Relaxed structures: Y2ZnSb4

In Y2ZnSb4, one Sb atom in 16 (site 3 of 3) was replaced by Sn or Bi. All runs used one cell of 28 atoms, in which the atoms and the lattice relaxed.

Y2ZnSb4 (P-4m2), relaxed in N12 (VASP):
{"group": "P-4m2", "cell": {"a": 4.273, "c": 9.461}, "sites": [["Sb", "1c", 0.5, 0.5, 0.5], ["Sb", "1d", 0, 0, 0.5], ["Sb", "2g", 0, 0.5, 0.8382], ["Y", "2g", 0, 0.5, 0.248], ["Zn", "1a", 0, 0, 0]]}

Y2ZnSb4 (P-4m2), relaxed in HSE06 (our DFT code):
{"group": "P-4m2", "cell": {"a": 4.265, "c": 10.099}, "sites": [["Sb", "1c", 0.5, 0.5, 0.5], ["Sb", "1d", 0, 0, 0.5], ["Sb", "2g", 0, 0.5, 0.8407], ["Y", "2g", 0, 0.5, 0.2552], ["Zn", "1a", 0, 0, 0]]}

Sn substituting for Sb (site 3 of 3) in Y2ZnSb4 (P-4m2), 1 in 16, relaxed in r2SCAN (our DFT code):
28
Lattice="0 8.6584 0 -8.5775 0 0 4.2888 4.3292 9.9049" pbc="T T T"
Zn 0 0.011 0.01
Zn 0 4.318 0.01
Sb -6.42 4.332 1.532
Sb -2.157 4.332 1.532
Sb -6.42 8.655 1.532
Sb -2.157 8.655 1.532
Y -4.289 2.165 2.49
Y 0 2.165 2.508
Y -4.289 6.494 2.488
Y 0 6.494 2.482
Sb -6.428 6.494 4.941
Sb -2.149 6.494 4.941
Sb -4.289 4.327 4.954
Sb 0 4.334 4.959
Sb -4.289 8.661 4.954
Sb 0 8.653 4.959
Sb -2.142 10.823 4.972
Sb 2.142 10.823 4.972
Y -2.149 4.357 7.42
Y 2.149 4.357 7.42
Y -2.149 8.63 7.42
Y 2.149 8.63 7.42
Sn 0 10.823 8.341
Sb -4.289 6.494 8.371
Sb 0 6.494 8.377
Sb -4.289 10.823 8.403
Zn 0 4.32 9.862
Zn 0 8.668 9.862

Sn substituting for Sb (site 3 of 3) in Y2ZnSb4 (P-4m2), 1 in 16, relaxed in PBEsol (our DFT code):
28
Lattice="0 8.6185 0 -8.542 0 0 4.271 4.3093 9.574" pbc="T T T"
Zn 0 0.005 0.008
Zn 0 4.304 0.008
Sb -6.395 4.315 1.516
Sb -2.146 4.315 1.516
Sb -6.395 8.613 1.516
Sb -2.146 8.613 1.516
Y -4.271 2.155 2.374
Y 0 2.155 2.394
Y -4.271 6.464 2.384
Y 0 6.464 2.374
Sb -4.271 4.306 4.786
Sb 0 4.316 4.793
Sb -6.401 6.464 4.781
Sb -2.141 6.464 4.781
Sb -4.271 8.622 4.786
Sb 0 8.612 4.793
Sb -2.132 10.773 4.807
Sb 2.132 10.773 4.807
Y -2.14 4.336 7.199
Y 2.14 4.336 7.199
Y -2.14 8.592 7.199
Y 2.14 8.592 7.199
Sn 0 10.773 8.006
Sb -4.271 6.464 8.061
Sb 0 6.464 8.081
Sb -4.271 10.773 8.079
Zn 0 8.644 9.536
Zn 0 12.902 9.536

Sn substituting for Sb (site 3 of 3) in Y2ZnSb4 (P-4m2), 1 in 16, relaxed in N12 (VASP):
28
Lattice="0 8.6262 0 -8.5346 0 0 4.2673 4.3131 9.3716" pbc="T T T"
Zn 0 4.313 0.009
Zn 0 8.627 0.009
Sb -6.391 4.322 1.508
Sb -2.143 4.322 1.508
Sb -6.391 8.618 1.508
Sb -2.143 8.618 1.508
Y -4.267 2.157 2.291
Y 0 2.157 2.319
Y -4.267 6.47 2.319
Y 0 6.47 2.304
Sb -4.267 4.309 4.68
Sb 0 4.322 4.691
Sb -6.394 6.47 4.683
Sb -2.14 6.47 4.683
Sb -4.267 8.63 4.68
Sb 0 8.617 4.691
Sb -2.128 10.783 4.708
Sb 2.128 10.783 4.708
Y -2.142 4.346 7.067
Y 2.142 4.346 7.067
Y -2.142 8.594 7.067
Y 2.142 8.594 7.067
Sn 0 10.783 7.777
Sb -4.267 6.47 7.879
Sb 0 6.47 7.914
Sb -4.267 10.783 7.884
Zn 0 8.667 9.338
Zn 0 12.899 9.338

Sn substituting for Sb (site 3 of 3) in Y2ZnSb4 (P-4m2), 1 in 16, relaxed in HSE06 (our DFT code):
28
Lattice="0 8.6359 0 -8.5481 0 0 4.274 4.3179 9.9001" pbc="T T T"
Zn 0 0.01 0.012
Zn 0 4.308 0.012
Sb -6.397 4.323 1.563
Sb -2.151 4.323 1.563
Sb -6.397 8.631 1.563
Sb -2.151 8.631 1.563
Y -4.274 2.159 2.501
Y 0 2.159 2.518
Y -4.274 6.477 2.496
Y 0 6.477 2.488
Sb -6.405 6.477 4.937
Sb -2.143 6.477 4.937
Sb -4.274 4.316 4.952
Sb 0 4.323 4.96
Sb -4.274 8.637 4.952
Sb 0 8.631 4.96
Sb -2.135 10.795 4.976
Sb 2.135 10.795 4.976
Y -2.146 4.351 7.408
Y 2.146 4.351 7.408
Y -2.146 8.603 7.408
Y 2.146 8.603 7.408
Sb -4.274 6.477 8.342
Sb 0 6.477 8.333
Sn 0 10.795 8.29
Sb -4.274 10.795 8.369
Zn 0 4.317 9.854
Zn 0 8.637 9.854

Bi substituting for Sb (site 3 of 3) in Y2ZnSb4 (P-4m2), 1 in 16, relaxed in r2SCAN (our DFT code):
28
Lattice="0 8.5994 0 -8.5689 0 0 4.2844 4.2997 10.0772" pbc="T T T"
Zn 0 0.001 0.001
Zn -4.284 0.061 0.024
Zn -4.284 4.238 0.024
Zn 0 4.298 0.001
Sb -6.432 4.293 1.58
Sb -2.137 4.293 1.58
Sb -6.432 8.606 1.58
Sb -2.137 8.606 1.58
Y -4.284 6.45 2.537
Y -4.284 2.15 2.575
Y 0 2.15 2.579
Y 0 6.45 2.553
Sb -4.284 4.302 5.028
Sb 0 4.302 5.043
Sb -6.425 6.45 5.021
Sb -2.144 6.45 5.021
Sb -4.284 8.597 5.028
Sb 0 8.597 5.043
Sb -2.143 10.749 5.052
Sb 2.143 10.749 5.052
Y -2.163 4.325 7.507
Y 2.163 4.325 7.507
Y -2.163 8.574 7.507
Y 2.163 8.574 7.507
Sb -4.284 6.45 8.506
Sb 0 6.45 8.482
Sb -4.284 10.749 8.507
Bi 0 10.749 8.503

Bi substituting for Sb (site 3 of 3) in Y2ZnSb4 (P-4m2), 1 in 16, relaxed in PBEsol (our DFT code):
28
Lattice="0 8.5945 0 -8.5408 0 0 4.2704 4.2973 9.6836" pbc="T T T"
Zn -4.27 0.062 0.019
Zn -4.27 4.235 0.019
Zn 0 4.298 0.002
Zn 0 8.593 0.002
Sb -6.409 4.292 1.553
Sb -2.132 4.292 1.553
Sb -6.409 8.6 1.553
Sb -2.132 8.6 1.553
Y -4.27 2.149 2.444
Y 0 2.149 2.443
Y -4.27 6.446 2.407
Y 0 6.446 2.42
Sb -4.27 4.3 4.829
Sb 0 4.3 4.843
Sb -6.403 6.446 4.826
Sb -2.138 6.446 4.826
Sb -4.27 8.591 4.829
Sb 0 8.592 4.843
Sb -2.135 10.743 4.858
Sb 2.135 10.743 4.858
Y -2.156 4.324 7.247
Y 2.156 4.324 7.247
Y -2.156 8.567 7.247
Y 2.156 8.567 7.247
Sb -4.27 6.446 8.148
Sb 0 6.446 8.11
Sb -4.27 10.743 8.142
Bi 0 10.743 8.135

Bi substituting for Sb (site 3 of 3) in Y2ZnSb4 (P-4m2), 1 in 16, relaxed in N12 (VASP):
28
Lattice="0 8.6185 0 -8.5294 0 0 4.2647 4.3093 9.4677" pbc="T T T"
Zn -4.265 0.093 0.018
Zn -4.265 4.216 0.018
Zn 0 4.309 0.005
Zn 0 8.619 0.005
Sb -6.398 4.305 1.544
Sb -2.131 4.305 1.544
Sb -6.398 8.623 1.544
Sb -2.131 8.623 1.544
Y -4.265 6.464 2.322
Y 0 6.464 2.338
Y -4.265 2.155 2.379
Y 0 2.155 2.365
Sb -4.265 4.315 4.717
Sb 0 4.313 4.731
Sb -6.392 6.464 4.714
Sb -2.137 6.464 4.714
Sb -4.265 8.613 4.717
Sb 0 8.614 4.731
Sb -2.132 10.773 4.757
Sb 2.132 10.773 4.757
Y -2.159 4.343 7.106
Y 2.159 4.343 7.106
Y -2.159 8.585 7.106
Y 2.159 8.585 7.106
Sb 0 6.464 7.876
Sb -4.265 10.773 7.947
Sb -4.265 6.464 7.951
Bi 0 10.773 7.951

Bi substituting for Sb (site 3 of 3) in Y2ZnSb4 (P-4m2), 1 in 16, relaxed in HSE06 (our DFT code):
28
Lattice="0 8.5673 0 -8.5372 0 0 4.2686 4.2836 10.096" pbc="T T T"
Zn 0 0.003 0.002
Zn -4.269 0.07 0.022
Zn -4.269 4.214 0.022
Zn 0 4.28 0.002
Sb -6.408 4.275 1.616
Sb -2.13 4.275 1.616
Sb -6.408 8.576 1.616
Sb -2.13 8.576 1.616
Y -4.269 6.425 2.549
Y -4.269 2.142 2.597
Y 0 2.142 2.598
Y 0 6.425 2.568
Sb -4.269 4.286 5.036
Sb -6.4 6.425 5.029
Sb -2.137 6.425 5.029
Sb -4.269 8.564 5.036
Sb 0 4.286 5.052
Sb 0 8.565 5.052
Sb -2.134 10.709 5.064
Sb 2.134 10.709 5.064
Y -2.155 4.308 7.509
Y 2.155 4.308 7.509
Y -2.155 8.543 7.509
Y 2.155 8.543 7.509
Sb -4.269 6.425 8.489
Sb 0 6.425 8.453
Sb -4.269 10.709 8.492
Bi 0 10.709 8.499
